Relaxed structures: Cd5ZnS4Te2

In Cd5ZnS4Te2, every Zn atom was replaced by Mg, Sn or Hg. Each began in the structure of Cd5ZnS4Te2, and the atoms and the lattice relaxed within its symmetry.

Cd5ZnS4Te2 (P3m1), relaxed in vdW-DF3-opt1 (Quantum ESPRESSO):
{"group": "P3m1", "cell": {"a": 4.211, "c": 20.961}, "sites": [["Cd", "1a", 0, 0, 0.1826], ["Cd", "1a", 0, 0, 0.8324], ["Cd", "1c", "2/3", "1/3", 0.0257], ["Cd", "1c", "2/3", "1/3", 0.3408], ["Cd", "1c", "2/3", "1/3", 0.6369], ["S", "1a", 0, 0, 0.3033], ["S", "1a", 0, 0, 0.6002], ["S", "1c", "2/3", "1/3", 0.1451], ["S", "1c", "2/3", "1/3", 0.462], ["Te", "1a", 0, 0, 0.9646], ["Te", "1c", "2/3", "1/3", 0.7713], ["Zn", "1a", 0, 0, 0.4892]]}

Cd5ZnS4Te2 (P3m1), relaxed in HISS (our DFT code):
{"group": "P3m1", "cell": {"a": 4.24, "c": 20.908}, "sites": [["Cd", "1a", 0, 0, 0.1816], ["Cd", "1a", 0, 0, 0.8318], ["Cd", "1c", "2/3", "1/3", 0.0241], ["Cd", "1c", "2/3", "1/3", 0.34], ["Cd", "1c", "2/3", "1/3", 0.6379], ["S", "1a", 0, 0, 0.3028], ["S", "1a", 0, 0, 0.6015], ["S", "1c", "2/3", "1/3", 0.1446], ["S", "1c", "2/3", "1/3", 0.4614], ["Te", "1a", 0, 0, 0.9652], ["Te", "1c", "2/3", "1/3", 0.7728], ["Zn", "1a", 0, 0, 0.4903]]}

Cd5MgS4Te2 (P3m1), relaxed in r2SCAN (our DFT code):
{"group": "P3m1", "cell": {"a": 4.3, "c": 20.967}, "sites": [["Cd", "1a", 0, 0, 0.1801], ["Cd", "1a", 0, 0, 0.8326], ["Cd", "1c", "2/3", "1/3", 0.0243], ["Cd", "1c", "2/3", "1/3", 0.3371], ["Cd", "1c", "2/3", "1/3", 0.6396], ["Mg", "1a", 0, 0, 0.4875], ["S", "1a", 0, 0, 0.3021], ["S", "1a", 0, 0, 0.6044], ["S", "1c", "2/3", "1/3", 0.1455], ["S", "1c", "2/3", "1/3", 0.4588], ["Te", "1a", 0, 0, 0.9668], ["Te", "1c", "2/3", "1/3", 0.7752]]}

Cd5MgS4Te2 (P3m1), relaxed in vdW-DF3-opt1 (Quantum ESPRESSO):
{"group": "P3m1", "cell": {"a": 4.26, "c": 20.893}, "sites": [["Cd", "1a", 0, 0, 0.1807], ["Cd", "1a", 0, 0, 0.8331], ["Cd", "1c", "2/3", "1/3", 0.0253], ["Cd", "1c", "2/3", "1/3", 0.3376], ["Cd", "1c", "2/3", "1/3", 0.6388], ["Mg", "1a", 0, 0, 0.4869], ["S", "1a", 0, 0, 0.3024], ["S", "1a", 0, 0, 0.6039], ["S", "1c", "2/3", "1/3", 0.1457], ["S", "1c", "2/3", "1/3", 0.4593], ["Te", "1a", 0, 0, 0.9663], ["Te", "1c", "2/3", "1/3", 0.7742]]}

Cd5MgS4Te2 (P3m1), relaxed in HSE06 (VASP):
{"group": "P3m1", "cell": {"a": 4.304, "c": 20.998}, "sites": [["Cd", "1a", 0, 0, 0.1801], ["Cd", "1a", 0, 0, 0.8324], ["Cd", "1c", "2/3", "1/3", 0.0236], ["Cd", "1c", "2/3", "1/3", 0.3376], ["Cd", "1c", "2/3", "1/3", 0.6399], ["Mg", "1a", 0, 0, 0.488], ["S", "1a", 0, 0, 0.3021], ["S", "1a", 0, 0, 0.6044], ["S", "1c", "2/3", "1/3", 0.1449], ["S", "1c", "2/3", "1/3", 0.4592], ["Te", "1a", 0, 0, 0.9665], ["Te", "1c", "2/3", "1/3", 0.7753]]}

Cd5MgS4Te2 (P3m1), relaxed in HISS (our DFT code):
{"group": "P3m1", "cell": {"a": 4.282, "c": 20.884}, "sites": [["Cd", "1a", 0, 0, 0.1799], ["Cd", "1a", 0, 0, 0.8326], ["Cd", "1c", "2/3", "1/3", 0.0239], ["Cd", "1c", "2/3", "1/3", 0.337], ["Cd", "1c", "2/3", "1/3", 0.6401], ["Mg", "1a", 0, 0, 0.4879], ["S", "1a", 0, 0, 0.3018], ["S", "1a", 0, 0, 0.6049], ["S", "1c", "2/3", "1/3", 0.145], ["S", "1c", "2/3", "1/3", 0.4585], ["Te", "1a", 0, 0, 0.9668], ["Te", "1c", "2/3", "1/3", 0.7757]]}

Cd5SnS4Te2 (P3m1), unstable to distortion according to a learned potential, relaxed in PBEsol (our DFT code):
{"group": "P3m1", "cell": {"a": 4.31, "c": 21.626}, "sites": [["Cd", "1a", 0, 0, 0.1715], ["Cd", "1a", 0, 0, 0.8412], ["Cd", "1c", "2/3", "1/3", 0.0236], ["Cd", "1c", "2/3", "1/3", 0.3198], ["Cd", "1c", "2/3", "1/3", 0.6579], ["S", "1a", 0, 0, 0.289], ["S", "1a", 0, 0, 0.6245], ["S", "1c", "2/3", "1/3", 0.1403], ["S", "1c", "2/3", "1/3", 0.4375], ["Sn", "1a", 0, 0, 0.4905], ["Te", "1a", 0, 0, 0.9702], ["Te", "1c", "2/3", "1/3", 0.788]]}

Cd5SnS4Te2 (P3m1), unstable to distortion according to a learned potential, relaxed in vdW-DF3-opt1 (Quantum ESPRESSO):
{"group": "P3m1", "cell": {"a": 4.312, "c": 21.716}, "sites": [["Cd", "1a", 0, 0, 0.1719], ["Cd", "1a", 0, 0, 0.8412], ["Cd", "1c", "2/3", "1/3", 0.0241], ["Cd", "1c", "2/3", "1/3", 0.3202], ["Cd", "1c", "2/3", "1/3", 0.6573], ["S", "1a", 0, 0, 0.2893], ["S", "1a", 0, 0, 0.6239], ["S", "1c", "2/3", "1/3", 0.1406], ["S", "1c", "2/3", "1/3", 0.4377], ["Sn", "1a", 0, 0, 0.4907], ["Te", "1a", 0, 0, 0.9699], ["Te", "1c", "2/3", "1/3", 0.7872]]}

Cd5SnS4Te2 (P3m1), unstable to distortion according to a learned potential, relaxed in HSE06 (VASP):
{"group": "P3m1", "cell": {"a": 4.362, "c": 21.846}, "sites": [["Cd", "1a", 0, 0, 0.1716], ["Cd", "1a", 0, 0, 0.8407], ["Cd", "1c", "2/3", "1/3", 0.0229], ["Cd", "1c", "2/3", "1/3", 0.3203], ["Cd", "1c", "2/3", "1/3", 0.6581], ["S", "1a", 0, 0, 0.2891], ["S", "1a", 0, 0, 0.6242], ["S", "1c", "2/3", "1/3", 0.14], ["S", "1c", "2/3", "1/3", 0.4382], ["Sn", "1a", 0, 0, 0.49], ["Te", "1a", 0, 0, 0.9703], ["Te", "1c", "2/3", "1/3", 0.7885]]}

Cd5SnS4Te2 (P3m1), unstable to distortion according to a learned potential, relaxed in HISS (our DFT code):
{"group": "P3m1", "cell": {"a": 4.333, "c": 21.773}, "sites": [["Cd", "1a", 0, 0, 0.1713], ["Cd", "1a", 0, 0, 0.8412], ["Cd", "1c", "2/3", "1/3", 0.0232], ["Cd", "1c", "2/3", "1/3", 0.3194], ["Cd", "1c", "2/3", "1/3", 0.6587], ["S", "1a", 0, 0, 0.2886], ["S", "1a", 0, 0, 0.6251], ["S", "1c", "2/3", "1/3", 0.14], ["S", "1c", "2/3", "1/3", 0.4371], ["Sn", "1a", 0, 0, 0.4898], ["Te", "1a", 0, 0, 0.9707], ["Te", "1c", "2/3", "1/3", 0.789]]}

Cd5HgS4Te2 (P3m1), relaxed in r2SCAN (our DFT code):
{"group": "P3m1", "cell": {"a": 4.323, "c": 21.18}, "sites": [["Cd", "1a", 0, 0, 0.1781], ["Cd", "1a", 0, 0, 0.835], ["Cd", "1c", "2/3", "1/3", 0.0242], ["Cd", "1c", "2/3", "1/3", 0.3323], ["Cd", "1c", "2/3", "1/3", 0.6438], ["Hg", "1a", 0, 0, 0.4882], ["S", "1a", 0, 0, 0.2985], ["S", "1a", 0, 0, 0.6105], ["S", "1c", "2/3", "1/3", 0.1439], ["S", "1c", "2/3", "1/3", 0.4531], ["Te", "1a", 0, 0, 0.9677], ["Te", "1c", "2/3", "1/3", 0.7786]]}

Cd5HgS4Te2 (P3m1), relaxed in PBEsol (our DFT code):
{"group": "P3m1", "cell": {"a": 4.276, "c": 21.024}, "sites": [["Cd", "1a", 0, 0, 0.1782], ["Cd", "1a", 0, 0, 0.8353], ["Cd", "1c", "2/3", "1/3", 0.0245], ["Cd", "1c", "2/3", "1/3", 0.3324], ["Cd", "1c", "2/3", "1/3", 0.6439], ["Hg", "1a", 0, 0, 0.4881], ["S", "1a", 0, 0, 0.2985], ["S", "1a", 0, 0, 0.6104], ["S", "1c", "2/3", "1/3", 0.1438], ["S", "1c", "2/3", "1/3", 0.4531], ["Te", "1a", 0, 0, 0.9675], ["Te", "1c", "2/3", "1/3", 0.7784]]}

Cd5HgS4Te2 (P3m1), relaxed in vdW-DF3-opt1 (Quantum ESPRESSO):
{"group": "P3m1", "cell": {"a": 4.284, "c": 21.101}, "sites": [["Cd", "1a", 0, 0, 0.1784], ["Cd", "1a", 0, 0, 0.8355], ["Cd", "1c", "2/3", "1/3", 0.025], ["Cd", "1c", "2/3", "1/3", 0.3322], ["Cd", "1c", "2/3", "1/3", 0.6437], ["Hg", "1a", 0, 0, 0.488], ["S", "1a", 0, 0, 0.2986], ["S", "1a", 0, 0, 0.6104], ["S", "1c", "2/3", "1/3", 0.1441], ["S", "1c", "2/3", "1/3", 0.4528], ["Te", "1a", 0, 0, 0.9674], ["Te", "1c", "2/3", "1/3", 0.778]]}

Cd5HgS4Te2 (P3m1), relaxed in HSE06 (VASP):
{"group": "P3m1", "cell": {"a": 4.328, "c": 21.209}, "sites": [["Cd", "1a", 0, 0, 0.1777], ["Cd", "1a", 0, 0, 0.8347], ["Cd", "1c", "2/3", "1/3", 0.0232], ["Cd", "1c", "2/3", "1/3", 0.3324], ["Cd", "1c", "2/3", "1/3", 0.645], ["Hg", "1a", 0, 0, 0.4892], ["S", "1a", 0, 0, 0.2982], ["S", "1a", 0, 0, 0.6106], ["S", "1c", "2/3", "1/3", 0.1432], ["S", "1c", "2/3", "1/3", 0.4533], ["Te", "1a", 0, 0, 0.9675], ["Te", "1c", "2/3", "1/3", 0.779]]}

Cd5HgS4Te2 (P3m1), relaxed in HISS (our DFT code):
{"group": "P3m1", "cell": {"a": 4.3, "c": 21.078}, "sites": [["Cd", "1a", 0, 0, 0.1779], ["Cd", "1a", 0, 0, 0.8347], ["Cd", "1c", "2/3", "1/3", 0.0235], ["Cd", "1c", "2/3", "1/3", 0.3326], ["Cd", "1c", "2/3", "1/3", 0.6446], ["Hg", "1a", 0, 0, 0.489], ["S", "1a", 0, 0, 0.2984], ["S", "1a", 0, 0, 0.6102], ["S", "1c", "2/3", "1/3", 0.1435], ["S", "1c", "2/3", "1/3", 0.4534], ["Te", "1a", 0, 0, 0.9675], ["Te", "1c", "2/3", "1/3", 0.7787]]}

Cd5SnS4Te2 (P3m1), held on the lattice of Cd5ZnS4Te2, relaxed in r2SCAN (our DFT code):
{"group": "P3m1", "cell": {"a": 4.256, "c": 20.99}, "sites": [["Cd", "1a", 0, 0, 0.1714], ["Cd", "1a", 0, 0, 0.8405], ["Cd", "1c", "2/3", "1/3", 0.0246], ["Cd", "1c", "2/3", "1/3", 0.3187], ["Cd", "1c", "2/3", "1/3", 0.6553], ["S", "1a", 0, 0, 0.2907], ["S", "1a", 0, 0, 0.6245], ["S", "1c", "2/3", "1/3", 0.1429], ["S", "1c", "2/3", "1/3", 0.438], ["Sn", "1a", 0, 0, 0.4902], ["Te", "1a", 0, 0, 0.9706], ["Te", "1c", "2/3", "1/3", 0.7867]]}

Cd5SnS4Te2 (P3m1), held on the lattice of Cd5ZnS4Te2, relaxed in PBEsol (our DFT code):
{"group": "P3m1", "cell": {"a": 4.208, "c": 20.86}, "sites": [["Cd", "1a", 0, 0, 0.1714], ["Cd", "1a", 0, 0, 0.8407], ["Cd", "1c", "2/3", "1/3", 0.0248], ["Cd", "1c", "2/3", "1/3", 0.3191], ["Cd", "1c", "2/3", "1/3", 0.6554], ["S", "1a", 0, 0, 0.2906], ["S", "1a", 0, 0, 0.6245], ["S", "1c", "2/3", "1/3", 0.1426], ["S", "1c", "2/3", "1/3", 0.438], ["Sn", "1a", 0, 0, 0.4909], ["Te", "1a", 0, 0, 0.9701], ["Te", "1c", "2/3", "1/3", 0.7862]]}

Cd5SnS4Te2 (P3m1), held on the lattice of Cd5ZnS4Te2, relaxed in vdW-DF3-opt1 (Quantum ESPRESSO):
{"group": "P3m1", "cell": {"a": 4.211, "c": 20.959}, "sites": [["Cd", "1a", 0, 0, 0.1718], ["Cd", "1a", 0, 0, 0.8407], ["Cd", "1c", "2/3", "1/3", 0.0254], ["Cd", "1c", "2/3", "1/3", 0.3194], ["Cd", "1c", "2/3", "1/3", 0.6548], ["S", "1a", 0, 0, 0.2908], ["S", "1a", 0, 0, 0.6238], ["S", "1c", "2/3", "1/3", 0.1429], ["S", "1c", "2/3", "1/3", 0.438], ["Sn", "1a", 0, 0, 0.4911], ["Te", "1a", 0, 0, 0.9699], ["Te", "1c", "2/3", "1/3", 0.7854]]}

Cd5SnS4Te2 (P3m1), held on the lattice of Cd5ZnS4Te2, relaxed in HSE06 (VASP):
{"group": "P3m1", "cell": {"a": 4.266, "c": 21.026}, "sites": [["Cd", "1a", 0, 0, 0.1714], ["Cd", "1a", 0, 0, 0.8401], ["Cd", "1c", "2/3", "1/3", 0.0238], ["Cd", "1c", "2/3", "1/3", 0.3197], ["Cd", "1c", "2/3", "1/3", 0.6556], ["S", "1a", 0, 0, 0.2908], ["S", "1a", 0, 0, 0.6242], ["S", "1c", "2/3", "1/3", 0.1422], ["S", "1c", "2/3", "1/3", 0.439], ["Sn", "1a", 0, 0, 0.4903], ["Te", "1a", 0, 0, 0.9703], ["Te", "1c", "2/3", "1/3", 0.7869]]}

Cd5SnS4Te2 (P3m1), held on the lattice of Cd5ZnS4Te2, relaxed in HISS (our DFT code):
{"group": "P3m1", "cell": {"a": 4.24, "c": 20.908}, "sites": [["Cd", "1a", 0, 0, 0.1712], ["Cd", "1a", 0, 0, 0.8404], ["Cd", "1c", "2/3", "1/3", 0.024], ["Cd", "1c", "2/3", "1/3", 0.3188], ["Cd", "1c", "2/3", "1/3", 0.6559], ["S", "1a", 0, 0, 0.2904], ["S", "1a", 0, 0, 0.625], ["S", "1c", "2/3", "1/3", 0.1423], ["S", "1c", "2/3", "1/3", 0.438], ["Sn", "1a", 0, 0, 0.4901], ["Te", "1a", 0, 0, 0.9706], ["Te", "1c", "2/3", "1/3", 0.7873]]}
